Relaxed structures: TaW4Mo4

Films of TaW4Mo4 with (100) faces were cut to different thicknesses. Each has the bulk's composition, and bare surfaces. Indices refer to the conventional cell of the ordered crystal (I4/mmm). The in-plane lattice was held at the bulk's, and all atoms relaxed.

The (100) surface of TaW4Mo4 (I4/mmm), 4.7 Å film, relaxed in r2SCAN:
9
Lattice="9.5222 0 0 0 3.1716 0 0 0 16.1934" pbc="T T F"
W 0 0 6.611
Mo 3.02 0 6.651
Mo 6.502 0 6.651
W 1.548 1.586 8.097
Ta 4.761 1.586 8.097
W 7.974 1.586 8.097
Mo 3.02 0 9.542
Mo 6.502 0 9.542
W 0 0 9.583

The (100) surface of TaW4Mo4 (I4/mmm), 4.7 Å film, relaxed in PBEsol:
9
Lattice="9.4674 0 0 0 3.1533 0 0 0 16.1934" pbc="T T F"
W 0 0 6.616
Mo 3.027 0 6.646
Mo 6.441 0 6.646
W 1.55 1.577 8.097
Ta 4.734 1.577 8.097
W 7.917 1.577 8.097
Mo 3.027 0 9.548
Mo 6.441 0 9.548
W 0 0 9.578

The (100) surface of TaW4Mo4 (I4/mmm), 9.5 Å film, relaxed in r2SCAN:
18
Lattice="9.5222 0 0 0 3.1716 0 0 0 20.9272" pbc="T T F"
W 0 0 6.581
Mo 2.794 0 6.597
Mo 6.728 0 6.597
Ta 4.761 1.586 7.928
W 1.546 1.586 8.138
W 7.976 1.586 8.138
Mo 3.162 0 9.665
Mo 6.36 0 9.665
W 0 0 9.776
W 4.761 1.586 11.152
Mo 1.599 1.586 11.262
Mo 7.923 1.586 11.262
W 3.215 0 12.789
W 6.307 0 12.789
Ta 0 0 12.999
Mo 1.967 1.586 14.33
W 4.761 1.586 14.346
Mo 7.555 1.586 14.33

The (100) surface of TaW4Mo4 (I4/mmm), 9.5 Å film, relaxed in PBEsol:
18
Lattice="9.4674 0 0 0 3.1533 0 0 0 20.9272" pbc="T T F"
W 0 0 6.616
Mo 2.822 0 6.627
Mo 6.645 0 6.627
Ta 4.734 1.577 7.952
W 1.543 1.577 8.147
W 7.924 1.577 8.147
Mo 3.145 0 9.668
Mo 6.322 0 9.668
W 0 0 9.772
W 4.734 1.577 11.155
Mo 1.588 1.577 11.259
Mo 7.879 1.577 11.259
W 3.191 0 12.78
W 6.277 0 12.78
Ta 0 0 12.976
Mo 1.911 1.577 14.3
W 4.734 1.577 14.312
Mo 7.556 1.577 14.3

The (100) surface of TaW4Mo4 (I4/mmm), 14.2 Å film, relaxed in r2SCAN:
27
Lattice="9.5222 0 0 0 3.1716 0 0 0 25.661" pbc="T T F"
W 0 0 6.556
Mo 2.823 0 6.588
Mo 6.699 0 6.588
Ta 4.761 1.586 7.945
W 1.555 1.586 8.108
W 7.967 1.586 8.108
W 0 0 9.717
Mo 3.175 0 9.671
Mo 6.347 0 9.671
Mo 1.622 1.586 11.233
W 4.761 1.586 11.228
Mo 7.9 1.586 11.233
Ta 0 0 12.831
W 3.184 0 12.831
W 6.338 0 12.831
Mo 1.622 1.586 14.428
W 4.761 1.586 14.433
Mo 7.9 1.586 14.428
W 0 0 15.944
Mo 3.175 0 15.99
Mo 6.347 0 15.99
W 1.555 1.586 17.553
W 7.967 1.586 17.553
Ta 4.761 1.586 17.716
W 0 0 19.105
Mo 2.823 0 19.073
Mo 6.699 0 19.073

The (100) surface of TaW4Mo4 (I4/mmm), 14.2 Å film, relaxed in PBEsol:
27
Lattice="9.4674 0 0 0 3.1533 0 0 0 25.661" pbc="T T F"
Mo 2.928 0 6.639
Mo 6.539 0 6.639
W 0 0 6.653
Ta 4.734 1.577 8
W 1.564 1.577 8.113
W 7.903 1.577 8.113
W 0 0 9.724
Mo 3.154 0 9.693
Mo 6.313 0 9.693
Mo 1.609 1.577 11.242
W 4.734 1.577 11.245
Mo 7.859 1.577 11.242
Ta 0 0 12.831
W 3.161 0 12.831
W 6.306 0 12.831
Mo 1.609 1.577 14.419
W 4.734 1.577 14.417
Mo 7.859 1.577 14.419
W 0 0 15.937
Mo 3.154 0 15.968
Mo 6.313 0 15.968
W 1.564 1.577 17.548
W 7.903 1.577 17.548
Ta 4.734 1.577 17.661
W 0 0 19.008
Mo 2.928 0 19.022
Mo 6.539 0 19.022

The (100) surface of TaW4Mo4 (I4/mmm), 18.9 Å film, relaxed in r2SCAN:
36
Lattice="9.5222 0 0 0 3.1716 0 0 0 30.3948" pbc="T T F"
W 0 0 6.54
Mo 2.812 0 6.571
Mo 6.71 0 6.571
Ta 4.761 1.586 7.93
W 1.554 1.586 8.099
W 7.968 1.586 8.099
W 0 0 9.705
Mo 3.172 0 9.652
Mo 6.35 0 9.652
Mo 1.619 1.586 11.224
W 4.761 1.586 11.193
Mo 7.903 1.586 11.224
Ta 0 0 12.836
W 3.182 0 12.811
W 6.34 0 12.811
Mo 1.61 1.586 14.434
W 4.761 1.586 14.383
Mo 7.912 1.586 14.434
W 0 0 16.012
Mo 3.151 0 15.96
Mo 6.371 0 15.96
W 1.579 1.586 17.584
Ta 4.761 1.586 17.559
W 7.943 1.586 17.584
W 0 0 19.202
Mo 3.142 0 19.17
Mo 6.38 0 19.17
Mo 1.589 1.586 20.743
W 4.761 1.586 20.69
Mo 7.933 1.586 20.743
W 3.207 0 22.296
W 6.315 0 22.296
Ta 0 0 22.465
Mo 1.949 1.586 23.824
Mo 7.573 1.586 23.824
W 4.761 1.586 23.855

The (100) surface of TaW4Mo4 (I4/mmm), 18.9 Å film, relaxed in PBEsol:
36
Lattice="9.4674 0 0 0 3.1533 0 0 0 30.3948" pbc="T T F"
W 0 0 6.643
Mo 2.907 0 6.634
Mo 6.561 0 6.634
Ta 4.734 1.577 7.992
W 1.56 1.577 8.12
W 7.907 1.577 8.12
W 0 0 9.723
Mo 3.153 0 9.684
Mo 6.314 0 9.684
Mo 1.606 1.577 11.247
W 4.734 1.577 11.225
Mo 7.862 1.577 11.247
Ta 0 0 12.84
W 3.161 0 12.822
W 6.306 0 12.822
Mo 1.598 1.577 14.436
W 4.734 1.577 14.394
Mo 7.869 1.577 14.436
W 0 0 16.001
Mo 3.135 0 15.959
Mo 6.332 0 15.959
W 1.572 1.577 17.573
Ta 4.734 1.577 17.554
W 7.895 1.577 17.573
Mo 3.128 0 19.148
Mo 6.34 0 19.148
W 0 0 19.17
Mo 1.58 1.577 20.711
W 4.734 1.577 20.672
Mo 7.887 1.577 20.711
W 3.173 0 22.275
W 6.294 0 22.275
Ta 0 0 22.403
Mo 1.827 1.577 23.761
W 4.734 1.577 23.751
Mo 7.64 1.577 23.761
